Relaxed structures: YScTe

One point defect at a time was put into YScTe: Sc vacancy; Sc-on-Y antisite. The perfect cell has 24 atoms. Its lattice was held, and the atoms relaxed.

A neutral Sc vacancy in YScTe (P4/nmm), 24-atom cell, relaxed in r2SCAN:
{"group": "I-4m2", "cell": {"a": 8.488, "c": 16.712}, "sites": [["Sc", "2b", 0, 0, 0.5], ["Sc", "4f", 0, 0.5, 0.0021], ["Sc", "8g", 0.2237, 0.2237, 0], ["Te", "8i", 0, 0.2498, 0.6259], ["Te", "8i", 0, 0.2508, 0.1344], ["Y", "8i", 0, 0.2467, 0.3212], ["Y", "8i", 0, 0.2536, 0.8168]]}

A neutral Sc vacancy in YScTe (P4/nmm), 24-atom cell, relaxed in PBEsol:
{"group": "I-4m2", "cell": {"a": 8.387, "c": 16.462}, "sites": [["Sc", "2b", 0, 0, 0.5], ["Sc", "4f", 0, 0.5, 0.0033], ["Sc", "8g", 0.2227, 0.2227, 0], ["Te", "8i", 0, 0.2509, 0.6254], ["Te", "8i", 0, 0.2509, 0.1352], ["Y", "8i", 0, 0.2462, 0.322], ["Y", "8i", 0, 0.2533, 0.8173]]}

A neutral Sc-on-Y antisite in YScTe (P4/nmm), 24-atom cell, relaxed in r2SCAN:
{"group": "I4mm", "cell": {"a": 8.488, "c": 16.712}, "sites": [["Sc", "2a", 0, 0, 0.1802], ["Sc", "8d", 0, 0.2494, 0.0005], ["Sc", "8d", 0, 0.2497, 0.5004], ["Te", "2a", 0, 0, 0.3681], ["Te", "2a", 0, 0, 0.8706], ["Te", "4b", 0, 0.5, 0.3707], ["Te", "8c", 0.2465, 0.2465, 0.1301], ["Y", "2a", 0, 0, 0.68], ["Y", "4b", 0, 0.5, 0.1808], ["Y", "8c", 0.2496, 0.2496, 0.3186]]}

A neutral Sc-on-Y antisite in YScTe (P4/nmm), 24-atom cell, relaxed in PBEsol:
{"group": "I4mm", "cell": {"a": 8.387, "c": 16.462}, "sites": [["Sc", "2a", 0, 0, 0.1795], ["Sc", "8d", 0, 0.2494, 0.0003], ["Sc", "8d", 0, 0.2496, 0.5004], ["Te", "2a", 0, 0, 0.3678], ["Te", "2a", 0, 0, 0.8703], ["Te", "4b", 0, 0.5, 0.3705], ["Te", "8c", 0.2463, 0.2463, 0.1303], ["Y", "2a", 0, 0, 0.6793], ["Y", "4b", 0, 0.5, 0.1804], ["Y", "8c", 0.2496, 0.2496, 0.3192]]}
